Relaxed structures: AgTe3I

In AgTe3I, one Te atom in 24 (3-fold site) was replaced by S, As or Se. All runs used one cell of 40 atoms, in which the atoms and the lattice relaxed.

S substituting for Te (3-fold site) in AgTe3I (Pmna), 1 in 24, relaxed in r2SCAN:
40
Lattice="-0.014 9.9386 0.0035 0.0063 -4.972 -8.8482 -16.3552 0.0223 -0.0013" pbc="T T T"
I -13.471 -0.015 -8.757
I -13.41 4.976 -8.837
Te -10.24 -1.837 -7.601
Te -6.115 -1.849 -7.63
Te -10.255 3.143 -7.615
Te -6.118 3.136 -7.635
Te -16.289 -3.136 -6.852
Te -16.338 1.868 -6.917
Ag -4.063 -3.505 -6.682
Ag -12.281 -3.463 -6.558
Ag -12.265 1.493 -6.589
Ag -4.085 1.489 -6.635
Te -8.172 -3.173 -6.367
Te -8.183 1.812 -6.39
Te -2.05 -1.828 -5.68
Te -2.056 3.157 -5.662
Te -14.285 -1.78 -5.566
Te -14.286 3.189 -5.635
I -11.153 -0.019 -4.378
I -5.213 -0.035 -4.436
I -11.121 4.983 -4.391
I -5.237 4.982 -4.435
S -14.403 7.093 -3.311
Te -2.054 1.849 -3.199
Te -14.304 1.878 -3.177
Te -1.989 6.794 -3.219
Te -8.207 3.15 -2.481
Te -8.23 8.118 -2.482
Ag -12.297 3.549 -2.155
Ag -4.107 3.483 -2.218
Ag -12.389 8.345 -2.221
Ag -4.055 8.413 -2.212
Te -16.217 8.151 -2.084
Te -0.009 3.188 -1.932
Te -6.144 6.801 -1.253
Te -10.273 1.837 -1.221
Te -6.137 1.819 -1.247
Te -10.296 6.787 -1.227
I -2.935 4.971 -0.006
I -2.894 9.925 -0.023

S substituting for Te (3-fold site) in AgTe3I (Pmna), 1 in 24, relaxed in PBEsol:
40
Lattice="-0.0181 9.2996 0.0068 0.0076 -4.6554 -8.7199 -15.9727 0.0281 -0.0026" pbc="T T T"
I -2.767 -0.007 -8.71
I -13.159 4.667 -8.713
I -13.256 0.009 -8.629
Te -10 -1.63 -7.506
Te -5.957 -1.646 -7.524
Te -10.025 3.027 -7.516
Te -5.96 3.014 -7.524
Te -15.953 1.778 -6.907
Te -15.925 -2.925 -6.848
Ag -3.967 -3.296 -6.592
Ag -11.977 -3.242 -6.464
Ag -11.975 1.393 -6.485
Ag -3.982 1.386 -6.529
Te -7.979 -2.956 -6.18
Te -7.996 1.703 -6.209
Te -2.02 -1.631 -5.581
Te -2.016 3.051 -5.569
Te -13.937 -1.578 -5.509
Te -13.936 3.082 -5.544
I -5.176 -0.032 -4.364
I -5.206 4.659 -4.37
I -10.808 -0.015 -4.305
I -10.774 4.646 -4.334
S -14.068 6.59 -3.275
Te -2.02 1.653 -3.159
Te -1.968 6.257 -3.171
Te -13.958 1.686 -3.136
Te -8.012 2.933 -2.546
Te -8.038 7.595 -2.531
Ag -4.011 3.276 -2.175
Ag -12.131 7.782 -2.204
Ag -3.968 7.868 -2.178
Ag -12.013 3.344 -2.102
Te -15.846 7.616 -1.962
Te -0.01 2.964 -1.802
Te -10.047 1.641 -1.204
Te -5.983 1.619 -1.217
Te -10.074 6.273 -1.207
Te -5.998 6.277 -1.22
I -2.73 -0.011 -0.036

As substituting for Te (3-fold site) in AgTe3I (Pmna), 1 in 24, relaxed in r2SCAN:
40
Lattice="-0.0035 9.7622 0.0126 0.0049 -4.8906 -8.9096 -16.5033 0.0074 0.0053" pbc="T T T"
I -3.006 -4.883 -8.901
I -13.511 0.03 -8.897
Te -10.35 -1.796 -7.668
Te -6.199 -1.778 -7.676
Te -10.327 3.091 -7.659
Te -6.178 3.08 -7.665
Te -0.018 -3.133 -6.959
Te -16.471 1.772 -6.915
Ag -12.386 -3.434 -6.65
Ag -4.161 -3.421 -6.682
Ag -4.115 1.46 -6.675
Ag -12.366 1.439 -6.649
Te -8.264 -3.099 -6.427
Te -8.255 1.761 -6.428
Te -2.079 -1.811 -5.717
Te -14.406 3.112 -5.676
Te -2.05 3.079 -5.686
Te -14.456 -1.928 -5.571
I -11.225 -0.009 -4.426
I -5.266 0.012 -4.441
I -11.162 4.879 -4.445
I -5.298 4.864 -4.449
Te -14.416 1.826 -3.198
Te -2.038 1.815 -3.191
As -14.421 6.733 -3.188
Te -2.048 6.681 -3.219
Te -8.269 3.109 -2.483
Te -8.264 8.016 -2.467
Ag -12.508 8.209 -2.273
Ag -4.125 3.419 -2.221
Ag -12.381 3.5 -2.224
Ag -4.104 8.283 -2.217
Te -16.471 3.191 -1.985
Te -16.384 7.872 -1.982
Te -10.35 1.806 -1.237
Te -6.192 1.801 -1.231
Te -10.347 6.704 -1.232
Te -6.192 6.685 -1.236
I -2.972 4.888 0.004
I -13.507 9.764 0.011

As substituting for Te (3-fold site) in AgTe3I (Pmna), 1 in 24, relaxed in PBEsol:
40
Lattice="0.0084 9.2488 0.0234 0.0042 -4.6436 -8.6599 -16.1139 -0.013 0.0151" pbc="T T T"
I -2.874 -4.636 -8.646
I -13.271 -0.045 -8.602
Te -10.119 -1.578 -7.455
Te -6.015 -1.58 -7.465
Te -10.094 2.987 -7.427
Te -6.042 2.963 -7.423
Te -16.072 1.712 -6.862
Te -16.057 -2.956 -6.847
Ag -4.037 -3.22 -6.47
Ag -12.106 1.382 -6.451
Ag -4 1.384 -6.486
Ag -12.084 -3.226 -6.435
Te -8.078 1.594 -6.151
Te -8.061 -2.854 -6.126
Te -1.987 -1.66 -5.528
Te -14.079 3.04 -5.48
Te -2.001 3.006 -5.525
Te -14.076 -1.763 -5.284
I -10.856 0.027 -4.276
I -5.214 -0.002 -4.311
I -10.773 4.603 -4.312
I -5.264 4.605 -4.325
Te -14.076 1.6 -3.084
Te -1.991 1.601 -3.1
As -14.075 6.077 -3.066
Te -1.996 6.182 -3.081
Te -8.068 2.896 -2.523
Te -8.084 7.657 -2.487
Ag -12.28 7.721 -2.309
Ag -4.022 3.213 -2.187
Ag -12.107 3.302 -2.191
Ag -3.984 7.815 -2.139
Te -15.954 7.388 -1.844
Te -16.093 2.929 -1.739
Te -10.124 1.628 -1.183
Te -6.026 1.606 -1.183
Te -10.13 6.303 -1.219
Te -6.065 6.267 -1.213
I -13.206 0.001 0.005
I -2.823 4.603 0.011

Se substituting for Te (3-fold site) in AgTe3I (Pmna), 1 in 24, relaxed in r2SCAN:
40
Lattice="-0.0091 9.9272 0.0054 0.0042 -4.9682 -8.8662 -16.3914 0.0144 -0.0006" pbc="T T T"
I -13.449 4.968 -8.856
I -13.484 -0.005 -8.812
Te -10.26 -1.835 -7.626
Te -6.13 -1.843 -7.643
Te -10.27 3.134 -7.631
Te -6.133 3.131 -7.643
Te -16.349 -3.136 -6.883
Te -16.379 1.846 -6.919
Ag -4.078 -3.491 -6.68
Ag -12.301 -3.471 -6.606
Ag -12.297 1.488 -6.623
Ag -4.094 1.486 -6.649
Te -8.193 -3.164 -6.385
Te -8.199 1.809 -6.396
Te -2.056 -1.824 -5.68
Te -2.061 3.145 -5.668
Te -14.317 -1.806 -5.608
Te -14.322 3.166 -5.649
I -11.167 -0.014 -4.407
I -5.23 -0.025 -4.441
I -11.15 4.974 -4.408
I -5.247 4.972 -4.44
Se -14.391 6.95 -3.266
Te -2.059 1.84 -3.202
Te -14.335 1.858 -3.188
Te -2.022 6.785 -3.215
Te -8.214 3.149 -2.483
Te -8.23 8.109 -2.479
Ag -12.317 3.521 -2.176
Ag -4.109 3.478 -2.221
Ag -12.357 8.393 -2.206
Ag -4.076 8.417 -2.211
Te -16.308 8.116 -2.027
Te -0.005 3.175 -1.945
Te -10.282 1.834 -1.228
Te -6.146 1.822 -1.243
Te -10.298 6.782 -1.227
Te -6.15 6.792 -1.243
I -2.907 -0.008 -0.018
I -2.945 4.963 -0.002

Se substituting for Te (3-fold site) in AgTe3I (Pmna), 1 in 24, relaxed in PBEsol:
40
Lattice="-0.0126 9.2871 0.0065 0.0055 -4.6489 -8.7379 -16.0008 0.0195 -0.0014" pbc="T T T"
I -13.192 -4.63 -8.734
I -13.263 0.014 -8.68
Te -10.015 -1.625 -7.527
Te -5.967 -1.64 -7.539
Te -10.033 3.021 -7.53
Te -5.97 3.012 -7.537
Te -15.966 -2.922 -6.879
Te -15.984 1.753 -6.911
Ag -3.972 -3.28 -6.592
Ag -11.989 -3.252 -6.511
Ag -11.996 1.385 -6.519
Ag -3.988 1.381 -6.55
Te -7.993 -2.946 -6.197
Te -8.003 1.703 -6.213
Te -2.017 -1.624 -5.584
Te -2.019 3.034 -5.576
Te -13.962 3.055 -5.556
Te -13.957 -1.603 -5.54
I -5.197 -0.019 -4.376
I -5.215 4.653 -4.38
I -10.816 -0.01 -4.331
I -10.796 4.644 -4.344
Te -2.025 1.643 -3.161
Te -2.001 6.256 -3.172
Se -14.048 6.437 -3.232
Te -13.984 1.661 -3.146
Te -8.021 2.935 -2.546
Te -8.037 7.582 -2.533
Ag -4.018 3.269 -2.186
Ag -12.091 7.841 -2.181
Ag -3.992 7.881 -2.185
Ag -12.032 3.317 -2.127
Te -15.927 7.577 -1.902
Te -0.007 2.957 -1.819
Te -10.054 1.638 -1.206
Te -5.993 1.62 -1.216
Te -10.07 6.267 -1.205
Te -6 6.269 -1.215
I -2.75 -0.01 -0.027
I -2.785 4.643 0
